Relaxed structures: CrC

Biaxial strain was applied to CrC in the (110) plane. Positive strain is tensile. The atoms and the rest of the lattice relaxed, so that the only stress is the imposed one.

CrC (Fm-3m), spin-polarized, relaxed in SOGGA (VASP):
{"group": "Fm-3m", "cell": {"a": 4.024}, "sites": [["C", "4b", 0, 0, 0.5], ["Cr", "4a", 0, 0, 0]]}

CrC (Fm-3m), -1.6% biaxial strain in the (110) plane, spin-polarized, relaxed in r2SCAN (our DFT code):
{"group": "Immm", "cell": {"a": 2.879, "b": 2.965, "c": 4.072}, "sites": [["C", "2c", 0, 0, 0.5], ["Cr", "2a", 0, 0, 0]]}

CrC (Fm-3m), -1.6% biaxial strain in the (110) plane, spin-polarized, relaxed in PBEsol (our DFT code):
{"group": "Immm", "cell": {"a": 2.807, "b": 2.894, "c": 3.97}, "sites": [["C", "2c", 0, 0, 0.5], ["Cr", "2a", 0, 0, 0]]}

CrC (Fm-3m), -1.6% biaxial strain in the (110) plane, spin-polarized, relaxed in LDA (GPAW):
{"group": "Immm", "cell": {"a": 2.783, "b": 2.871, "c": 3.935}, "sites": [["C", "2c", 0, 0, 0.5], ["Cr", "2a", 0, 0, 0]]}

CrC (Fm-3m), -1.6% biaxial strain in the (110) plane, spin-polarized, relaxed in SOGGA (VASP):
{"group": "Immm", "cell": {"a": 2.795, "b": 2.883, "c": 3.953}, "sites": [["C", "2c", 0, 0, 0.5], ["Cr", "2a", 0, 0, 0]]}

CrC (Fm-3m), -1.6% biaxial strain in the (110) plane, spin-polarized, relaxed in HSE06 (our DFT code):
{"group": "Immm", "cell": {"a": 2.881, "b": 2.969, "c": 4.075}, "sites": [["C", "2c", 0, 0, 0.5], ["Cr", "2a", 0, 0, 0]]}

CrC (Fm-3m), -1.6% biaxial strain in the (110) plane, spin-polarized, relaxed in optB88-vdW (SIESTA):
{"group": "Immm", "cell": {"a": 2.863, "b": 2.955, "c": 4.049}, "sites": [["C", "2c", 0, 0, 0.5], ["Cr", "2a", 0, 0, 0]]}

CrC (Fm-3m), -0.8% biaxial strain in the (110) plane, spin-polarized, relaxed in r2SCAN (our DFT code):
{"group": "Immm", "cell": {"a": 2.903, "b": 2.947, "c": 4.105}, "sites": [["C", "2c", 0, 0, 0.5], ["Cr", "2a", 0, 0, 0]]}

CrC (Fm-3m), -0.8% biaxial strain in the (110) plane, spin-polarized, relaxed in PBEsol (our DFT code):
{"group": "Immm", "cell": {"a": 2.83, "b": 2.874, "c": 4.002}, "sites": [["C", "2c", 0, 0, 0.5], ["Cr", "2a", 0, 0, 0]]}

CrC (Fm-3m), -0.8% biaxial strain in the (110) plane, spin-polarized, relaxed in LDA (GPAW) (doubtful):
{"group": "Immm", "cell": {"a": 2.805, "b": 2.848, "c": 3.967}, "sites": [["C", "2c", 0, 0, 0.5], ["Cr", "2a", 0, 0, 0]]}

CrC (Fm-3m), -0.8% biaxial strain in the (110) plane, spin-polarized, relaxed in SOGGA (VASP):
{"group": "Immm", "cell": {"a": 2.818, "b": 2.861, "c": 3.985}, "sites": [["C", "2c", 0, 0, 0.5], ["Cr", "2a", 0, 0, 0]]}

CrC (Fm-3m), -0.8% biaxial strain in the (110) plane, spin-polarized, relaxed in HSE06 (our DFT code):
{"group": "Immm", "cell": {"a": 2.905, "b": 2.951, "c": 4.108}, "sites": [["C", "2c", 0, 0, 0.5], ["Cr", "2a", 0, 0, 0]]}

CrC (Fm-3m), -0.8% biaxial strain in the (110) plane, spin-polarized, relaxed in optB88-vdW (SIESTA):
{"group": "Immm", "cell": {"a": 2.886, "b": 2.934, "c": 4.082}, "sites": [["C", "2c", 0, 0, 0.5], ["Cr", "2a", 0, 0, 0]]}

CrC (Fm-3m), +0.8% biaxial strain in the (110) plane, spin-polarized, relaxed in r2SCAN (our DFT code):
{"group": "Immm", "cell": {"a": 2.901, "b": 2.95, "c": 4.171}, "sites": [["C", "2c", 0, 0, 0.5], ["Cr", "2a", 0, 0, 0]]}

CrC (Fm-3m), +0.8% biaxial strain in the (110) plane, spin-polarized, relaxed in PBEsol (our DFT code):
{"group": "Immm", "cell": {"a": 2.833, "b": 2.876, "c": 4.067}, "sites": [["C", "2c", 0, 0, 0.5], ["Cr", "2a", 0, 0, 0]]}

CrC (Fm-3m), +0.8% biaxial strain in the (110) plane, spin-polarized, relaxed in LDA (GPAW) (doubtful):
{"group": "Immm", "cell": {"a": 2.809, "b": 2.851, "c": 4.031}, "sites": [["C", "2c", 0, 0, 0.5], ["Cr", "2a", 0, 0, 0]]}

CrC (Fm-3m), +0.8% biaxial strain in the (110) plane, spin-polarized, relaxed in SOGGA (VASP):
{"group": "Immm", "cell": {"a": 2.83, "b": 2.863, "c": 4.049}, "sites": [["C", "2c", 0, 0, 0.5], ["Cr", "2a", 0, 0, 0]]}

CrC (Fm-3m), +0.8% biaxial strain in the (110) plane, spin-polarized, relaxed in HSE06 (our DFT code):
{"group": "Immm", "cell": {"a": 2.858, "b": 2.952, "c": 4.174}, "sites": [["C", "2c", 0, 0, 0.5], ["Cr", "2a", 0, 0, 0]]}

CrC (Fm-3m), +0.8% biaxial strain in the (110) plane, spin-polarized, relaxed in optB88-vdW (SIESTA):
{"group": "Immm", "cell": {"a": 2.892, "b": 2.933, "c": 4.148}, "sites": [["C", "2c", 0, 0, 0.5], ["Cr", "2a", 0, 0, 0]]}

CrC (Fm-3m), +1.6% biaxial strain in the (110) plane, spin-polarized, relaxed in r2SCAN (our DFT code):
{"group": "Immm", "cell": {"a": 2.877, "b": 2.973, "c": 4.205}, "sites": [["C", "2c", 0, 0, 0.5], ["Cr", "2a", 0, 0, 0]]}

CrC (Fm-3m), +1.6% biaxial strain in the (110) plane, spin-polarized, relaxed in PBEsol (our DFT code):
{"group": "Immm", "cell": {"a": 2.815, "b": 2.899, "c": 4.099}, "sites": [["C", "2c", 0, 0, 0.5], ["Cr", "2a", 0, 0, 0]]}

CrC (Fm-3m), +1.6% biaxial strain in the (110) plane, spin-polarized, relaxed in LDA (GPAW) (doubtful):
{"group": "Immm", "cell": {"a": 2.79, "b": 2.873, "c": 4.063}, "sites": [["C", "2c", 0, 0, 0.5], ["Cr", "2a", 0, 0, 0]]}

CrC (Fm-3m), +1.6% biaxial strain in the (110) plane, spin-polarized, relaxed in HSE06 (our DFT code):
{"group": "Immm", "cell": {"a": 2.843, "b": 2.975, "c": 4.207}, "sites": [["C", "2c", 0, 0, 0.5], ["Cr", "2a", 0, 0, 0]]}

CrC (Fm-3m), +1.6% biaxial strain in the (110) plane, spin-polarized, relaxed in optB88-vdW (SIESTA):
{"group": "Immm", "cell": {"a": 2.872, "b": 2.956, "c": 4.181}, "sites": [["C", "2c", 0, 0, 0.5], ["Cr", "2a", 0, 0, 0]]}

CrC (Fm-3m), +1.6% biaxial strain in the (110) plane, other dimensions held, spin-polarized, relaxed in r2SCAN (our DFT code):
{"group": "Immm", "cell": {"a": 2.926, "b": 2.973, "c": 4.205}, "sites": [["C", "2c", 0, 0, 0.5], ["Cr", "2a", 0, 0, 0]]}

CrC (Fm-3m), +1.6% biaxial strain in the (110) plane, other dimensions held, spin-polarized, relaxed in PBEsol (our DFT code):
{"group": "Immm", "cell": {"a": 2.853, "b": 2.899, "c": 4.099}, "sites": [["C", "2c", 0, 0, 0.5], ["Cr", "2a", 0, 0, 0]]}

CrC (Fm-3m), +1.6% biaxial strain in the (110) plane, other dimensions held, spin-polarized, relaxed in LDA (GPAW) (doubtful):
{"group": "Immm", "cell": {"a": 2.828, "b": 2.873, "c": 4.063}, "sites": [["C", "2c", 0, 0, 0.5], ["Cr", "2a", 0, 0, 0]]}

CrC (Fm-3m), +1.6% biaxial strain in the (110) plane, other dimensions held, spin-polarized, relaxed in SOGGA (VASP):
{"group": "Immm", "cell": {"a": 2.84, "b": 2.886, "c": 4.081}, "sites": [["C", "2c", 0, 0, 0.5], ["Cr", "2a", 0, 0, 0]]}

CrC (Fm-3m), +1.6% biaxial strain in the (110) plane, other dimensions held, spin-polarized, relaxed in HSE06 (our DFT code):
{"group": "Immm", "cell": {"a": 2.928, "b": 2.975, "c": 4.207}, "sites": [["C", "2c", 0, 0, 0.5], ["Cr", "2a", 0, 0, 0]]}

CrC (Fm-3m), +1.6% biaxial strain in the (110) plane, other dimensions held, spin-polarized, relaxed in optB88-vdW (SIESTA):
{"group": "Immm", "cell": {"a": 2.91, "b": 2.956, "c": 4.181}, "sites": [["C", "2c", 0, 0, 0.5], ["Cr", "2a", 0, 0, 0]]}
